Tetragonal CuMoO4 from first principles

CuMoO4 was built from ZnMoO4 (P2/c) by replacing Zn by Ca, then replacing Ca by Cu.

r2SCAN: meta-GGA DFT (VASP), gave the structure
PBEsol: plane-wave DFT (VASP), relaxed for itself

Computing times, on virtual CPUs of a shared Intel Xeon server
Method | k-points | One run
r2SCAN (VASP) | 7×6×6 | not given
PBEsol (VASP) | 7×6×6 | not given
LAK (VASP) | 7×6×6 | not given
MS-PBEl (VASP) | 7×6×6 | not given
HSE06 (VASP) | 4×4×4 | not given
PBEsol+DMFT (w2dynamics) | 8×8×8 | 12 min on 8 CPUs
One run is the wall time to compute the 12-atom cell from scratch, at fixed geometry with those k-points, plus any analysis of its bands, orbitals and charges, which differs between methods. DMFT's k-points and times are for primitive cells, which can have fewer atoms, and one run covers its bands and all the iterations of its loop.

A machine-learned potential finds that this structure, once disturbed, distorts and gains at least 185 meV per atom. Optical values are for the mean permittivity over polarisations, from direct transitions, broadened by 0.1 eV or more, and lack excitons, local fields and phonons. They have a k-mesh of their own (12×10×10), which can leave them a few per cent off. Free electrons have Gaussian fillings of 0.2 eV here, and an assumed damping of 0.1 eV. In tests on transparent crystals, the index at 589 nm was typically 11% too high in PBEsol and 6% too high in r2SCAN. In tests on known metals, the reflectance of orange or red light was typically 5 points off, but up to 30 in coloured ones such as copper and gold. Where d or f shells are partly filled, semilocal DFT can put their empty levels several eV too low, or make an insulator a metal, and the spectrum is then far off. Bulk CuMoO4 was computed with parallel spins. At its relaxed geometry under PBEsol, one antiparallel start ends about 20 meV per magnetic atom higher, and no other order was tried.

The crystal is tetragonal (P4/nbm). Its primitive cell in POSCAR format:
CuMoO4
1.0
4.7956 0 -0.0023
0 5.1318 0
0.0025 0 5.1318
O Cu Mo
8 2 2
Direct
0.2553 0.0602 0.0602
0.7447 0.9398 0.9398
0.7447 0.0602 0.4398
0.2553 0.9398 0.5602
0.2553 0.4398 0.4398
0.7447 0.5602 0.5602
0.7447 0.4398 0.0601
0.2553 0.5602 0.9398
0 0.25 0.75
0 0.75 0.25
0.5 0.75 0.75
0.5 0.25 0.25

Method | Formation energy (eV/atom) | Spin moment per atom (μB) | Volume per atom (Å³) | Reflectance at 589 nm (%)
r2SCAN | −1.455 | 0.17 | 10.52 | 20.9
PBEsol | −1.336 | 0.16 | 10.30 | 28.4

It has no band gap in r2SCAN, and the states at the Fermi level are mainly Cu d and O p. All-electron LDA in the program FLEUR disagrees on the spin moment per atom, giving 0.00 μB. Local-orbital vdW-DF2 in the program SIESTA disagrees on the spin moment per atom, giving 0.00 μB. Dynamical mean-field theory (PBEsol+DMFT in w2dynamics; U = 9.4 eV and J = 0.98 eV on Cu d; a static U of 8 eV on O p) describes the paramagnet at 600 K. Such results depend on U and J, and a gap is typically 0.6 eV off. The paramagnet is an insulator, whose states are 35% Cu d just below the gap and 28% just above. It has a gap of about 2.2 eV and unscreened d moments of up to 1.0 μB.

A sample of this composition has been made, with a cell that fits P-1 (Tali et al., 1991).

At 0 K, the machine-learned potential PET-OMat-S finds it unstable, with imaginary vibration at the zone centre (down to 207i cm⁻¹).